Relaxed structures: NbW3Si8

One point defect at a time was put into NbW3Si8: Si vacancy (site 2 of 4); Si vacancy (site 4 of 4); W vacancy (site 2 of 2). The perfect cell has 48 atoms. Its lattice was held, and the atoms relaxed.

A neutral Si vacancy (site 2 of 4) in NbW3Si8 (P4/mmm), 48-atom cell, relaxed in r2SCAN:
{"group": "I4mm", "cell": {"a": 6.443, "c": 31.651}, "sites": [["Nb", "2a", 0, 0, 0.2502], ["Nb", "2a", 0, 0, 0.7498], ["Nb", "4b", 0, 0.5, 0.2504], ["Si", "2a", 0, 0, 0.0814], ["Si", "2a", 0, 0, 0.1651], ["Si", "2a", 0, 0, 0.3354], ["Si", "2a", 0, 0, 0.4176], ["Si", "2a", 0, 0, 0.6602], ["Si", "2a", 0, 0, 0.8351], ["Si", "2a", 0, 0, 0.9175], ["Si", "4b", 0, 0.5, 0.0828], ["Si", "4b", 0, 0.5, 0.1647], ["Si", "4b", 0, 0.5, 0.3353], ["Si", "4b", 0, 0.5, 0.4174], ["Si", "8c", 0.2393, 0.2393, 0.5421], ["Si", "8c", 0.2483, 0.2483, 0.7061], ["Si", "8c", 0.2487, 0.2487, 0.9594], ["Si", "8c", 0.2497, 0.2497, 0.7935], ["W", "2a", 0, 0, 0.0003], ["W", "2a", 0, 0, 0.4977], ["W", "4b", 0, 0.5, 0.4995], ["W", "8c", 0.2443, 0.2443, 0.1239], ["W", "8c", 0.2497, 0.2497, 0.8766]]}

A neutral Si vacancy (site 2 of 4) in NbW3Si8 (P4/mmm), 48-atom cell, relaxed in PBEsol:
{"group": "I4mm", "cell": {"a": 6.422, "c": 31.671}, "sites": [["Nb", "2a", 0, 0, 0.2501], ["Nb", "2a", 0, 0, 0.7498], ["Nb", "4b", 0, 0.5, 0.2503], ["Si", "2a", 0, 0, 0.0813], ["Si", "2a", 0, 0, 0.1652], ["Si", "2a", 0, 0, 0.3351], ["Si", "2a", 0, 0, 0.4175], ["Si", "2a", 0, 0, 0.6603], ["Si", "2a", 0, 0, 0.8349], ["Si", "2a", 0, 0, 0.9174], ["Si", "4b", 0, 0.5, 0.0829], ["Si", "4b", 0, 0.5, 0.1649], ["Si", "4b", 0, 0.5, 0.335], ["Si", "4b", 0, 0.5, 0.4173], ["Si", "8c", 0.2383, 0.2383, 0.5424], ["Si", "8c", 0.2482, 0.2482, 0.7063], ["Si", "8c", 0.2485, 0.2485, 0.9594], ["Si", "8c", 0.2497, 0.2497, 0.7932], ["W", "2a", 0, 0, 0.0003], ["W", "2a", 0, 0, 0.4977], ["W", "4b", 0, 0.5, 0.4996], ["W", "8c", 0.2446, 0.2446, 0.124], ["W", "8c", 0.2497, 0.2497, 0.8765]]}

A neutral Si vacancy (site 4 of 4) in NbW3Si8 (P4/mmm), 48-atom cell, relaxed in r2SCAN:
{"group": "I4mm", "cell": {"a": 6.443, "c": 31.651}, "sites": [["Nb", "8c", 0.2465, 0.2465, 0.0005], ["Si", "2a", 0, 0, 0.044], ["Si", "2a", 0, 0, 0.2092], ["Si", "2a", 0, 0, 0.2912], ["Si", "2a", 0, 0, 0.5426], ["Si", "2a", 0, 0, 0.709], ["Si", "2a", 0, 0, 0.7909], ["Si", "2a", 0, 0, 0.9555], ["Si", "4b", 0, 0.5, 0.044], ["Si", "4b", 0, 0.5, 0.2091], ["Si", "4b", 0, 0.5, 0.2907], ["Si", "4b", 0, 0.5, 0.4561], ["Si", "8c", 0.2437, 0.2437, 0.4153], ["Si", "8c", 0.2494, 0.2494, 0.8327], ["Si", "8c", 0.2496, 0.2496, 0.5852], ["Si", "8c", 0.2497, 0.2497, 0.1673], ["W", "2a", 0, 0, 0.1271], ["W", "2a", 0, 0, 0.3715], ["W", "2a", 0, 0, 0.6266], ["W", "2a", 0, 0, 0.8734], ["W", "4b", 0, 0.5, 0.1272], ["W", "4b", 0, 0.5, 0.3723], ["W", "8c", 0.2497, 0.2497, 0.7498]]}

A neutral Si vacancy (site 4 of 4) in NbW3Si8 (P4/mmm), 48-atom cell, relaxed in PBEsol:
{"group": "I4mm", "cell": {"a": 6.422, "c": 31.671}, "sites": [["Nb", "8c", 0.2467, 0.2467, 0.0005], ["Si", "2a", 0, 0, 0.0436], ["Si", "2a", 0, 0, 0.2091], ["Si", "2a", 0, 0, 0.2912], ["Si", "2a", 0, 0, 0.5422], ["Si", "2a", 0, 0, 0.7089], ["Si", "2a", 0, 0, 0.791], ["Si", "2a", 0, 0, 0.9555], ["Si", "4b", 0, 0.5, 0.0437], ["Si", "4b", 0, 0.5, 0.209], ["Si", "4b", 0, 0.5, 0.2909], ["Si", "4b", 0, 0.5, 0.4564], ["Si", "8c", 0.2419, 0.2419, 0.4158], ["Si", "8c", 0.2491, 0.2491, 0.8328], ["Si", "8c", 0.2496, 0.2496, 0.5849], ["Si", "8c", 0.2498, 0.2498, 0.1673], ["W", "2a", 0, 0, 0.1269], ["W", "2a", 0, 0, 0.3714], ["W", "2a", 0, 0, 0.6265], ["W", "2a", 0, 0, 0.8736], ["W", "4b", 0, 0.5, 0.127], ["W", "4b", 0, 0.5, 0.3725], ["W", "8c", 0.2497, 0.2497, 0.7498]]}

A neutral W vacancy (site 2 of 2) in NbW3Si8 (P4/mmm), 48-atom cell, relaxed in r2SCAN:
{"group": "I4/mmm", "cell": {"a": 6.443, "c": 31.651}, "sites": [["Nb", "4d", 0, 0.5, 0.25], ["Nb", "4e", 0, 0, 0.2503], ["Si", "4e", 0, 0, 0.0818], ["Si", "4e", 0, 0, 0.1643], ["Si", "4e", 0, 0, 0.3357], ["Si", "4e", 0, 0, 0.4174], ["Si", "8g", 0, 0.5, 0.0824], ["Si", "8g", 0, 0.5, 0.1648], ["Si", "16m", 0.2457, 0.2457, 0.4602], ["Si", "16m", 0.2496, 0.2496, 0.2067], ["W", "2a", 0, 0, 0], ["W", "4c", 0, 0.5, 0], ["W", "16m", 0.2494, 0.2494, 0.377]]}

A neutral W vacancy (site 2 of 2) in NbW3Si8 (P4/mmm), 48-atom cell, relaxed in PBEsol:
{"group": "I4/mmm", "cell": {"a": 6.422, "c": 31.671}, "sites": [["Nb", "4d", 0, 0.5, 0.25], ["Nb", "4e", 0, 0, 0.2503], ["Si", "4e", 0, 0, 0.0817], ["Si", "4e", 0, 0, 0.1646], ["Si", "4e", 0, 0, 0.3354], ["Si", "4e", 0, 0, 0.4174], ["Si", "8g", 0, 0.5, 0.0824], ["Si", "8g", 0, 0.5, 0.1651], ["Si", "16m", 0.245, 0.245, 0.4601], ["Si", "16m", 0.2495, 0.2495, 0.2068], ["W", "2a", 0, 0, 0], ["W", "4c", 0, 0.5, 0], ["W", "16m", 0.2495, 0.2495, 0.3769]]}
